Relaxed structures: ScNbO2

In ScNbO2, every Sc atom was replaced by In, Er, Lu or Bi. Each began in the structure of ScNbO2, and the atoms and the lattice relaxed within its symmetry.

BiNbO2 (R-3m), held on the lattice of ScNbO2, relaxed in PBEsol (VASP):
{"group": "R-3m", "cell": {"a": 3.074, "c": 15.651}, "sites": [["Bi", "3a", 0, 0, 0], ["Nb", "3b", 0, 0, 0.5], ["O", "6c", 0, 0, 0.2272]]}
